Relaxed structures: Sc3AlO6

In Sc3AlO6, one Sc atom in 12 (5-fold site) was replaced by Ti, Y or Zr. All runs used one cell of 40 atoms, in which the atoms and the lattice relaxed.

Sc3AlO6 (C2/m), relaxed in HSE06:
{"group": "C2/m", "cell": {"a": 9.15, "b": 5.341, "c": 5.09, "beta": 121.63}, "sites": [["Al", "2b", 0, 0.5, 0], ["O", "4i", 0.2392, 0.5, 0.394], ["O", "8j", 0.0817, 0.2586, 0.846], ["Sc", "2c", 0, 0, 0.5], ["Sc", "4i", 0.2483, 0, 0.2027]]}

Sc3AlO6 (C2/m), relaxed in PBEsol:
{"group": "C2/m", "cell": {"a": 9.126, "b": 5.328, "c": 5.099, "beta": 121.89}, "sites": [["Al", "2b", 0, 0.5, 0], ["O", "4i", 0.2393, 0.5, 0.3931], ["O", "8j", 0.0818, 0.2582, 0.8457], ["Sc", "2c", 0, 0, 0.5], ["Sc", "4i", 0.248, 0, 0.2031]]}

Sc3AlO6 (C2/m), relaxed in HISS:
{"group": "C2/m", "cell": {"a": 9.122, "b": 5.323, "c": 5.082, "beta": 121.65}, "sites": [["Al", "2b", 0, 0.5, 0], ["O", "4i", 0.239, 0.5, 0.3926], ["O", "8j", 0.0815, 0.2587, 0.8459], ["Sc", "2c", 0, 0, 0.5], ["Sc", "4i", 0.2482, 0, 0.2032]]}

Ti substituting for Sc (5-fold site) in Sc3AlO6 (C2/m), 1 in 12, spin-polarized, relaxed in HSE06:
40
Lattice="-3.0259 -5.345 4.0699 3.0259 -5.345 -4.0699 3.445 0 8.4806" pbc="T T T"
O 2.71 -5.345 -0.231
Al 4.575 -5.345 0.142
O 2.034 -8.035 0.434
O 2.034 -2.655 0.434
O -0.184 -9.319 1.321
O -0.17 -6.743 1.331
Sc 1.441 -5.345 1.312
O -0.17 -3.947 1.331
O -0.184 -1.371 1.321
O 1.887 -9.402 2.925
O 1.917 -6.635 2.932
O 1.917 -4.055 2.932
O 1.887 -1.288 2.925
Sc 0.255 -8.002 2.956
Sc 0.255 -2.688 2.956
Sc 4.996 -5.345 3.138
O -0.274 -5.345 3.801
Al 1.718 -5.345 4.255
O 3.728 -5.345 4.691
Sc -1.55 -5.345 5.334
O 1.553 -9.409 5.548
Sc 3.186 -7.99 5.523
Sc 3.186 -2.699 5.523
O 1.553 -1.281 5.548
O 1.544 -6.629 5.583
O 1.544 -4.061 5.583
Sc 0.213 -8.009 6.284
Sc 0.213 -2.681 6.284
Sc 4.942 -5.345 6.444
O 3.634 -9.314 7.141
O 3.634 -1.376 7.141
O 3.617 -6.732 7.164
Ti 1.997 -5.345 7.183
O 3.617 -3.958 7.164
O 1.433 -8.089 8.063
O 1.433 -2.601 8.063
Al 3.415 -8.03 8.475
Al 3.415 -2.66 8.475
O 0.901 -5.345 8.654
Sc 1.94 -5.345 10.489

Ti substituting for Sc (5-fold site) in Sc3AlO6 (C2/m), 1 in 12, spin-polarized, relaxed in PBEsol:
40
Lattice="-3.0228 -5.3371 4.0799 3.0228 -5.3371 -4.0799 3.3904 0 8.4635" pbc="T T T"
Sc 1.501 -5.337 -2.027
O 2.703 -5.337 -0.247
Al 4.604 -5.337 0.127
O 2.003 -8.017 0.426
O 2.003 -2.657 0.426
O -0.192 -9.309 1.322
O -0.179 -6.735 1.334
Sc 1.43 -5.337 1.294
O -0.179 -3.939 1.334
O -0.192 -1.365 1.322
Sc 3.212 -8.004 2.205
Sc 3.212 -2.67 2.205
O 1.87 -9.382 2.91
O 1.89 -6.627 2.926
O 1.89 -4.047 2.926
O 1.87 -1.292 2.91
Sc 0.24 -7.998 2.958
Sc 0.24 -2.677 2.958
Sc 4.953 -5.337 3.131
O -0.291 -5.337 3.793
Al 1.677 -5.337 4.246
O 3.675 -5.337 4.69
Sc -1.559 -5.337 5.34
O 1.529 -9.391 5.541
Sc 3.146 -7.962 5.505
Sc 3.146 -2.713 5.505
O 1.529 -1.284 5.541
O 1.501 -6.614 5.585
O 1.501 -4.06 5.585
O 3.591 -9.301 7.117
O 3.559 -6.716 7.15
O 3.559 -3.959 7.15
O 3.591 -1.373 7.117
Ti 1.956 -5.337 7.167
O 1.395 -8.088 8.047
O 1.395 -2.586 8.047
Al 3.379 -8.02 8.46
Al 3.379 -2.654 8.46
O 0.819 -5.337 8.611
Sc 1.889 -5.337 10.473

Ti substituting for Sc (5-fold site) in Sc3AlO6 (C2/m), 1 in 12, spin-polarized, relaxed in r2SCAN:
40
Lattice="-3.0313 -5.3496 4.0875 3.0313 -5.3496 -4.0875 3.4122 0 8.4883" pbc="T T T"
O 2.718 -5.35 -0.246
Al 4.61 -5.35 0.131
O 2.013 -8.037 0.429
O 2.013 -2.662 0.429
O -0.193 -9.325 1.321
O -0.179 -6.75 1.33
Sc 1.441 -5.35 1.298
O -0.179 -3.95 1.33
O -0.193 -1.374 1.321
O 1.881 -9.409 2.926
O 1.905 -6.639 2.937
O 1.905 -4.06 2.937
O 1.881 -1.291 2.926
Sc 0.243 -8.013 2.967
Sc 0.243 -2.686 2.967
Sc 4.976 -5.35 3.139
O -0.283 -5.35 3.806
Al 1.702 -5.35 4.259
O 3.695 -5.35 4.694
Sc -1.561 -5.35 5.349
Sc 3.165 -7.989 5.521
Sc 3.165 -2.71 5.521
O 1.535 -9.416 5.552
O 1.516 -6.632 5.588
O 1.516 -4.067 5.588
O 1.535 -1.283 5.552
Sc 0.195 -8.021 6.298
Sc 0.195 -2.678 6.298
Sc 4.914 -5.35 6.451
O 3.612 -9.32 7.148
O 3.612 -1.379 7.148
O 3.585 -6.736 7.174
Ti 1.957 -5.35 7.199
O 3.585 -3.964 7.174
O 1.412 -8.097 8.071
O 1.412 -2.603 8.071
Al 3.392 -8.036 8.484
Al 3.392 -2.663 8.484
O 0.827 -5.35 8.658
Sc 1.908 -5.35 10.511

Ti substituting for Sc (5-fold site) in Sc3AlO6 (C2/m), 1 in 12, spin-polarized, relaxed in HISS:
40
Lattice="-3.0204 -5.3261 4.066 3.0204 -5.3261 -4.066 3.4198 0 8.4585" pbc="T T T"
O 2.713 -5.326 -0.241
Al 4.597 -5.326 0.138
O 2.016 -8.002 0.432
O 2.016 -2.65 0.432
O -0.189 -9.283 1.318
O -0.174 -6.717 1.325
Sc 1.442 -5.326 1.299
O -0.174 -3.935 1.325
O -0.189 -1.369 1.318
O 1.879 -9.367 2.915
O 1.906 -6.611 2.924
O 1.906 -4.041 2.924
O 1.879 -1.285 2.915
Sc 0.248 -7.975 2.953
Sc 0.248 -2.677 2.953
Sc 4.972 -5.326 3.13
O -0.278 -5.326 3.789
Al 1.712 -5.326 4.243
O 3.7 -5.326 4.679
Sc -1.552 -5.326 5.325
O 1.539 -9.374 5.534
Sc 3.168 -7.961 5.506
Sc 3.168 -2.691 5.506
O 1.539 -1.278 5.534
O 1.527 -6.604 5.567
O 1.527 -4.048 5.567
Sc 0.204 -7.983 6.271
Sc 0.204 -2.669 6.271
Sc 4.918 -5.326 6.431
O 3.613 -9.279 7.125
O 3.589 -6.704 7.148
O 3.589 -3.949 7.148
O 3.613 -1.373 7.125
Ti 1.967 -5.326 7.168
O 1.418 -8.059 8.04
O 1.418 -2.594 8.04
Al 3.397 -7.998 8.454
Al 3.397 -2.654 8.454
O 0.846 -5.326 8.635
Sc 1.918 -5.326 10.467

Y substituting for Sc (5-fold site) in Sc3AlO6 (C2/m), 1 in 12, relaxed in HSE06:
40
Lattice="-3.0497 -5.3446 4.1191 3.0497 -5.3446 -4.1191 3.395 0 8.5259" pbc="T T T"
O 2.744 -5.345 -0.285
Al 0.066 -8.006 0.002
Al 0.066 -2.683 0.002
Al 4.672 -5.345 0.169
O 2.012 -8.018 0.409
O 2.012 -2.671 0.409
O -0.167 -9.292 1.337
O -0.209 -6.704 1.303
Sc 1.469 -5.345 1.266
O -0.209 -3.986 1.303
O -0.167 -1.397 1.337
Sc -1.515 -5.345 2.151
O 1.879 -6.631 2.894
O 1.879 -4.058 2.894
O 1.906 -9.408 2.956
Sc 0.241 -8.011 2.983
Sc 0.241 -2.678 2.983
O 1.906 -1.281 2.956
Sc 5.013 -5.345 3.067
O -0.352 -5.345 3.863
Al 1.786 -5.345 4.248
O 3.746 -5.345 4.611
Sc -1.598 -5.345 5.425
Sc 3.157 -8.102 5.537
O 1.53 -6.677 5.515
O 1.53 -4.012 5.515
Sc 3.157 -2.587 5.537
O 1.444 -9.397 5.612
O 1.444 -1.292 5.612
Sc 0.169 -8.001 6.308
Sc 0.169 -2.689 6.308
Sc 4.914 -5.345 6.411
O 3.566 -9.311 7.235
O 3.668 -6.773 7.151
O 3.668 -3.916 7.151
O 3.566 -1.379 7.235
Y 1.869 -5.345 7.374
O 1.364 -7.874 8.09
O 1.364 -2.815 8.09
O 0.501 -5.345 9.029

Y substituting for Sc (5-fold site) in Sc3AlO6 (C2/m), 1 in 12, relaxed in PBEsol:
40
Lattice="-3.0499 -5.3327 4.1304 3.0499 -5.3327 -4.1304 3.3493 0 8.5153" pbc="T T T"
O 2.732 -5.333 -0.302
Al 0.044 -7.989 0
Al 0.044 -2.677 0
Al 4.653 -5.333 0.154
O 2.003 -8.003 0.409
O 2.003 -2.663 0.409
O -0.17 -9.275 1.339
O -0.215 -6.686 1.307
Sc 1.458 -5.333 1.254
O -0.215 -3.979 1.307
O -0.17 -1.39 1.339
Sc -1.514 -5.333 2.155
O 1.86 -6.62 2.885
O 1.86 -4.045 2.885
O 1.892 -9.386 2.951
Sc 0.228 -7.997 2.986
Sc 0.228 -2.668 2.986
O 1.892 -1.279 2.951
Sc 4.975 -5.333 3.058
O -0.342 -5.333 3.868
Al 1.734 -5.333 4.238
O 3.711 -5.333 4.606
Sc -1.607 -5.333 5.428
Sc 3.125 -8.084 5.522
O 1.502 -6.667 5.513
O 1.502 -3.999 5.513
Sc 3.125 -2.582 5.522
O 1.419 -9.375 5.611
O 1.419 -1.29 5.611
Sc 0.144 -7.984 6.303
Sc 0.144 -2.682 6.303
Sc 4.865 -5.333 6.391
O 3.627 -6.757 7.138
O 3.627 -3.908 7.138
O 3.527 -9.293 7.222
O 3.527 -1.372 7.222
Y 1.835 -5.333 7.366
O 1.346 -7.857 8.088
O 1.346 -2.809 8.088
O 0.472 -5.333 9.029

Y substituting for Sc (5-fold site) in Sc3AlO6 (C2/m), 1 in 12, relaxed in r2SCAN:
40
Lattice="-3.0578 -5.3487 4.1364 3.0578 -5.3487 -4.1364 3.3689 0 8.5357" pbc="T T T"
O 2.749 -5.349 -0.299
Al 0.053 -8.014 0
Al 0.053 -2.683 0
Al 4.671 -5.349 0.159
O 2.004 -8.026 0.409
O 2.004 -2.671 0.409
O -0.171 -9.3 1.337
O -0.217 -6.709 1.302
Sc 1.466 -5.349 1.256
O -0.217 -3.988 1.302
O -0.171 -1.398 1.337
Sc -1.519 -5.349 2.158
O 1.871 -6.636 2.897
O 1.871 -4.061 2.897
O 1.903 -9.417 2.965
Sc 0.23 -8.02 2.995
Sc 0.23 -2.678 2.995
O 1.903 -1.281 2.965
Sc 4.994 -5.349 3.071
O -0.341 -5.349 3.874
Al 1.75 -5.349 4.249
O 3.722 -5.349 4.618
Sc -1.606 -5.349 5.436
Sc 3.142 -8.107 5.535
O 1.51 -6.683 5.519
O 1.51 -4.014 5.519
Sc 3.142 -2.591 5.535
O 1.425 -9.407 5.618
O 1.425 -1.291 5.618
Sc 0.15 -8.009 6.319
Sc 0.15 -2.688 6.319
Sc 4.891 -5.349 6.411
O 3.548 -9.318 7.245
O 3.65 -6.781 7.161
O 3.65 -3.917 7.161
O 3.548 -1.379 7.245
Y 1.847 -5.349 7.386
O 1.357 -7.886 8.105
O 1.357 -2.811 8.105
O 0.475 -5.349 9.047

Y substituting for Sc (5-fold site) in Sc3AlO6 (C2/m), 1 in 12, relaxed in HISS:
40
Lattice="-3.0468 -5.326 4.1117 3.0468 -5.326 -4.1117 3.381 0 8.5025" pbc="T T T"
O 2.745 -5.326 -0.291
Al 0.066 -7.979 0.002
Al 0.066 -2.673 0.002
Al 4.661 -5.326 0.165
O 2.003 -7.99 0.411
O 2.003 -2.662 0.411
O -0.168 -9.26 1.332
O -0.21 -6.68 1.299
Sc 1.466 -5.326 1.258
O -0.21 -3.972 1.299
O -0.168 -1.392 1.332
Sc -1.515 -5.326 2.144
O 1.901 -9.376 2.949
O 1.873 -6.608 2.886
O 1.873 -4.044 2.886
O 1.901 -1.276 2.949
Sc 0.237 -7.982 2.979
Sc 0.237 -2.67 2.979
Sc 4.999 -5.326 3.058
O -0.347 -5.326 3.851
Al 1.771 -5.326 4.236
O 3.731 -5.326 4.601
Sc -1.597 -5.326 5.41
Sc 3.147 -8.071 5.519
O 1.521 -6.654 5.498
O 1.521 -3.998 5.498
Sc 3.147 -2.58 5.519
O 1.436 -9.364 5.596
O 1.436 -1.287 5.596
Sc 0.163 -7.974 6.293
Sc 0.163 -2.678 6.293
Sc 4.899 -5.326 6.39
O 3.657 -6.75 7.133
O 3.657 -3.902 7.133
O 3.555 -9.278 7.217
O 3.555 -1.374 7.217
Y 1.859 -5.326 7.358
O 1.358 -7.846 8.065
O 1.358 -2.806 8.065
O 0.491 -5.326 9.011

Zr substituting for Sc (5-fold site) in Sc3AlO6 (C2/m), 1 in 12, spin-polarized, relaxed in HSE06:
40
Lattice="-3.0407 -5.3481 4.1089 3.0407 -5.3481 -4.1089 3.3919 0 8.5096" pbc="T T T"
O 2.723 -5.348 -0.27
Al 0.038 -8.017 0.001
Al 0.038 -2.679 0.001
Al 4.633 -5.348 0.15
O 2.004 -8.032 0.412
O 2.004 -2.664 0.412
O -0.184 -9.311 1.326
O -0.197 -6.742 1.341
Sc 1.442 -5.348 1.271
O -0.197 -3.954 1.341
O -0.184 -1.385 1.326
Sc -1.491 -5.348 2.121
O 1.875 -9.401 2.948
O 1.894 -6.636 2.901
O 1.894 -4.06 2.901
O 1.875 -1.295 2.948
Sc 0.242 -8.017 2.974
Sc 0.242 -2.679 2.974
Sc 4.997 -5.348 3.083
O -0.311 -5.348 3.856
Al 1.756 -5.348 4.245
O 3.74 -5.348 4.622
Sc -1.578 -5.348 5.407
Sc 3.158 -8.077 5.529
O 1.554 -6.673 5.535
O 1.554 -4.023 5.535
Sc 3.158 -2.619 5.529
O 1.473 -9.407 5.592
O 1.473 -1.289 5.592
Sc 0.171 -8.006 6.293
Sc 0.171 -2.69 6.293
Sc 4.898 -5.348 6.423
O 3.617 -6.767 7.143
O 3.617 -3.929 7.143
O 3.571 -9.322 7.202
O 3.571 -1.374 7.202
Zr 1.851 -5.348 7.337
O 1.378 -7.892 8.071
O 1.378 -2.804 8.071
O 0.598 -5.348 8.902

Zr substituting for Sc (5-fold site) in Sc3AlO6 (C2/m), 1 in 12, spin-polarized, relaxed in PBEsol:
40
Lattice="-3.0384 -5.346 4.1068 3.0384 -5.346 -4.1068 3.3591 0 8.4831" pbc="T T T"
O 2.721 -5.346 -0.287
Al 0.022 -8.025 0.004
Al 0.022 -2.667 0.004
Al 4.64 -5.346 0.13
O 1.991 -8.024 0.412
O 1.991 -2.667 0.412
Sc 1.416 -5.346 1.246
O -0.19 -9.316 1.324
O -0.19 -1.376 1.324
O -0.21 -6.76 1.351
O -0.21 -3.932 1.351
Sc -1.49 -5.346 2.104
Sc 3.188 -8.019 2.173
Sc 3.188 -2.673 2.173
O 1.881 -9.405 2.919
O 1.876 -6.64 2.904
O 1.876 -4.052 2.904
O 1.881 -1.287 2.919
Sc 0.238 -8.024 2.972
Sc 0.238 -2.668 2.972
Sc 4.964 -5.346 3.081
O -0.3 -5.346 3.841
Al 1.702 -5.346 4.229
O 3.698 -5.346 4.628
Sc -1.584 -5.346 5.381
Sc 3.132 -8.052 5.504
Sc 3.132 -2.64 5.504
O 1.467 -9.401 5.568
O 1.509 -6.644 5.56
O 1.509 -4.048 5.56
O 1.467 -1.291 5.568
Sc 4.884 -5.346 6.414
O 3.578 -6.755 7.131
O 3.578 -3.937 7.131
O 3.542 -9.318 7.164
O 3.542 -1.374 7.164
Zr 1.874 -5.346 7.298
O 1.367 -7.91 8.049
O 1.367 -2.782 8.049
O 0.595 -5.346 8.83

Zr substituting for Sc (5-fold site) in Sc3AlO6 (C2/m), 1 in 12, spin-polarized, relaxed in r2SCAN:
40
Lattice="-3.0484 -5.3548 4.1231 3.0484 -5.3548 -4.1231 3.3671 0 8.5143" pbc="T T T"
O 2.729 -5.355 -0.285
Al 0.026 -8.033 0.002
Al 0.026 -2.677 0.002
Al 4.64 -5.355 0.137
O 1.994 -8.042 0.413
O 1.994 -2.668 0.413
O -0.19 -9.326 1.325
O -0.208 -6.762 1.346
Sc 1.43 -5.355 1.255
O -0.208 -3.947 1.346
O -0.19 -1.384 1.325
Sc -1.495 -5.355 2.123
O 1.878 -9.417 2.948
O 1.886 -6.645 2.907
O 1.886 -4.065 2.907
O 1.878 -1.292 2.948
Sc 0.233 -8.032 2.984
Sc 0.233 -2.677 2.984
Sc 4.979 -5.355 3.085
O -0.304 -5.355 3.86
Al 1.727 -5.355 4.244
O 3.713 -5.355 4.63
Sc -1.586 -5.355 5.41
Sc 3.144 -8.079 5.524
O 1.528 -6.674 5.546
O 1.528 -4.036 5.546
Sc 3.144 -2.631 5.524
O 1.459 -9.42 5.59
O 1.459 -1.29 5.59
Sc 0.151 -8.023 6.3
Sc 0.151 -2.687 6.3
Sc 4.884 -5.355 6.426
O 3.551 -9.335 7.205
O 3.598 -6.776 7.153
O 3.598 -3.933 7.153
O 3.551 -1.375 7.205
Zr 1.843 -5.355 7.344
O 1.371 -7.909 8.079
O 1.371 -2.8 8.079
O 0.574 -5.355 8.899

Zr substituting for Sc (5-fold site) in Sc3AlO6 (C2/m), 1 in 12, spin-polarized, relaxed in HISS:
40
Lattice="-3.0378 -5.3286 4.103 3.0378 -5.3286 -4.103 3.3774 0 8.4892" pbc="T T T"
O 2.723 -5.329 -0.279
Al 0.04 -7.986 0.001
Al 0.04 -2.671 0.001
Al 4.63 -5.329 0.147
O 1.995 -8 0.413
O 1.995 -2.658 0.413
O -0.185 -9.275 1.323
O -0.199 -6.713 1.334
Sc 1.443 -5.329 1.264
O -0.199 -3.944 1.334
O -0.185 -1.383 1.323
Sc -1.492 -5.329 2.121
O 1.872 -9.369 2.941
O 1.887 -6.611 2.893
O 1.887 -4.046 2.893
O 1.872 -1.289 2.941
Sc 0.238 -7.988 2.971
Sc 0.238 -2.669 2.971
Sc 4.983 -5.329 3.074
O -0.315 -5.329 3.847
Al 1.75 -5.329 4.234
O 3.724 -5.329 4.611
Sc -1.583 -5.329 5.396
Sc 3.148 -8.05 5.513
O 1.544 -6.651 5.516
O 1.544 -4.006 5.516
Sc 3.148 -2.607 5.513
O 1.462 -9.373 5.578
O 1.462 -1.284 5.578
Sc 0.167 -7.977 6.281
Sc 0.167 -2.68 6.281
Sc 4.881 -5.329 6.403
O 3.607 -6.743 7.126
O 3.607 -3.914 7.126
O 3.559 -9.288 7.189
O 3.559 -1.37 7.189
Zr 1.837 -5.329 7.323
O 1.37 -7.865 8.05
O 1.37 -2.793 8.05
O 0.579 -5.329 8.896
